Relaxed structures: K4CdZnSn2

The Zn and Cd atoms of K4CdZnSn2 were arranged in different patterns on the sites that they share. All patterns used one cell of 24 atoms with 6 of these sites, and the atoms and the lattice relaxed.

K4CdZnSn2 (C2/m), C2/m order with 100% unlike pairs, relaxed in r2SCAN (VASP):
{"group": "C2/m", "cell": {"a": 8.433, "b": 10.88, "c": 6.388, "beta": 91.17}, "sites": [["Cd", "2a", 0, 0, 0], ["K", "8j", 0.1438, 0.3289, 0.7503], ["Sn", "4i", 0.2447, 0.5, 0.264], ["Zn", "2c", 0, 0, 0.5]]}

K4CdZnSn2 (C2/m), C2/m order with 100% unlike pairs, relaxed in PBEsol (VASP):
{"group": "C2/m", "cell": {"a": 8.347, "b": 10.771, "c": 6.31, "beta": 90.97}, "sites": [["Cd", "2a", 0, 0, 0], ["K", "8j", 0.1446, 0.3277, 0.7508], ["Sn", "4i", 0.2414, 0.5, 0.2645], ["Zn", "2c", 0, 0, 0.5]]}

K4CdZnSn2 (Cm), relaxed in PBEsol (VASP):
{"group": "Cm", "cell": {"a": 15.159, "b": 10.773, "c": 10.445, "beta": 93.55}, "sites": [["Cd", "2a", 0.1684, 0.5, 0.327], ["Cd", "2a", 0.4966, 0, 0.4985], ["Cd", "2a", 0.4989, 0.5, 0.0009], ["K", "4b", 0.0373, 0.1721, 0.3196], ["K", "4b", 0.13, 0.3266, 0.011], ["K", "4b", 0.2025, 0.3285, 0.6541], ["K", "4b", 0.299, 0.1723, 0.3473], ["K", "4b", 0.3658, 0.1733, 0.9854], ["K", "4b", 0.4652, 0.329, 0.6815], ["Sn", "2a", 0.1681, 0, 0.5869], ["Sn", "2a", 0.1741, 0, 0.0851], ["Sn", "2a", 0.3237, 0.5, 0.9165], ["Sn", "2a", 0.343, 0.5, 0.4167], ["Sn", "2a", 0.494, 0, 0.2352], ["Sn", "2a", 0.4973, 0, 0.7606], ["Zn", "2a", 0.1703, 0, 0.8358], ["Zn", "2a", 0.3328, 0, 0.6725], ["Zn", "2a", 0.3334, 0.5, 0.1664]]}

K4CdZnSn2 (C2/m), C2/m order with 33% unlike pairs, relaxed in r2SCAN (VASP):
{"group": "C2/m", "cell": {"a": 15.24, "b": 10.883, "c": 10.632, "beta": 93.94}, "sites": [["Cd", "2c", 0, 0, 0.5], ["Cd", "4i", 0.1702, 0, 0.3351], ["K", "8j", 0.0379, 0.1714, 0.824], ["K", "8j", 0.1303, 0.3291, 0.5139], ["K", "8j", 0.198, 0.3297, 0.1497], ["Sn", "4i", 0.0032, 0.5, 0.7555], ["Sn", "4i", 0.1683, 0, 0.076], ["Sn", "4i", 0.1735, 0, 0.5958], ["Zn", "2b", 0, 0.5, 0], ["Zn", "4i", 0.1676, 0.5, 0.8386]]}

K4CdZnSn2 (C2/m), C2/m order with 33% unlike pairs, relaxed in PBEsol (VASP):
{"group": "C2/m", "cell": {"a": 15.059, "b": 10.774, "c": 10.519, "beta": 93.8}, "sites": [["Cd", "2c", 0, 0, 0.5], ["Cd", "4i", 0.1704, 0, 0.3347], ["K", "8j", 0.0373, 0.1724, 0.8231], ["K", "8j", 0.1305, 0.3279, 0.5143], ["K", "8j", 0.1981, 0.3283, 0.1497], ["Sn", "4i", 0.0016, 0.5, 0.7531], ["Sn", "4i", 0.1674, 0, 0.0737], ["Sn", "4i", 0.1746, 0, 0.5973], ["Zn", "2b", 0, 0.5, 0], ["Zn", "4i", 0.1672, 0.5, 0.8384]]}
